Relaxed structures: V3CoNi2Si3

In V3CoNi2Si3, every V atom was replaced by Nb or Ta. Each began in the structure of V3CoNi2Si3, and the atoms and the lattice relaxed within its symmetry.

V3CoNi2Si3 (P3m1), relaxed in PBEsol (VASP):
{"group": "P3m1", "cell": {"a": 3.715, "c": 9.975}, "sites": [["Co", "1a", 0, 0, 0.3356], ["Ni", "1b", "1/3", "2/3", 0.0206], ["Ni", "1c", "2/3", "1/3", 0.6501], ["Si", "1a", 0, 0, 0.5715], ["Si", "1b", "1/3", "2/3", 0.2557], ["Si", "1c", "2/3", "1/3", 0.4179], ["V", "1a", 0, 0, 0.0969], ["V", "1b", "1/3", "2/3", 0.7483], ["V", "1c", "2/3", "1/3", 0.9035]]}

Nb3CoNi2Si3 (P3m1), relaxed in PBEsol (VASP):
{"group": "P3m1", "cell": {"a": 3.812, "c": 10.561}, "sites": [["Co", "1a", 0, 0, 0.3419], ["Nb", "1a", 0, 0, 0.1082], ["Nb", "1b", "1/3", "2/3", 0.7369], ["Nb", "1c", "2/3", "1/3", 0.9026], ["Ni", "1b", "1/3", "2/3", 0.0275], ["Ni", "1c", "2/3", "1/3", 0.6329], ["Si", "1a", 0, 0, 0.5642], ["Si", "1b", "1/3", "2/3", 0.27], ["Si", "1c", "2/3", "1/3", 0.4158]]}

Ta3CoNi2Si3 (P3m1), relaxed in PBEsol (VASP):
{"group": "P3m1", "cell": {"a": 3.826, "c": 10.517}, "sites": [["Co", "1a", 0, 0, 0.3412], ["Ni", "1b", "1/3", "2/3", 0.0256], ["Ni", "1c", "2/3", "1/3", 0.6349], ["Si", "1a", 0, 0, 0.5642], ["Si", "1b", "1/3", "2/3", 0.2689], ["Si", "1c", "2/3", "1/3", 0.4157], ["Ta", "1a", 0, 0, 0.1073], ["Ta", "1b", "1/3", "2/3", 0.7363], ["Ta", "1c", "2/3", "1/3", 0.9058]]}

Nb3CoNi2Si3 (P3m1), held on the lattice of V3CoNi2Si3, relaxed in r2SCAN (VASP):
{"group": "P3m1", "cell": {"a": 3.722, "c": 10.04}, "sites": [["Co", "1a", 0, 0, 0.3427], ["Nb", "1a", 0, 0, 0.1074], ["Nb", "1b", "1/3", "2/3", 0.7376], ["Nb", "1c", "2/3", "1/3", 0.9021], ["Ni", "1b", "1/3", "2/3", 0.0286], ["Ni", "1c", "2/3", "1/3", 0.6312], ["Si", "1a", 0, 0, 0.5649], ["Si", "1b", "1/3", "2/3", 0.2731], ["Si", "1c", "2/3", "1/3", 0.4124]]}

Nb3CoNi2Si3 (P3m1), held on the lattice of V3CoNi2Si3, relaxed in PBEsol (VASP):
{"group": "P3m1", "cell": {"a": 3.715, "c": 9.975}, "sites": [["Co", "1a", 0, 0, 0.3425], ["Nb", "1a", 0, 0, 0.1065], ["Nb", "1b", "1/3", "2/3", 0.7388], ["Nb", "1c", "2/3", "1/3", 0.902], ["Ni", "1b", "1/3", "2/3", 0.0277], ["Ni", "1c", "2/3", "1/3", 0.6327], ["Si", "1a", 0, 0, 0.5664], ["Si", "1b", "1/3", "2/3", 0.2712], ["Si", "1c", "2/3", "1/3", 0.4121]]}
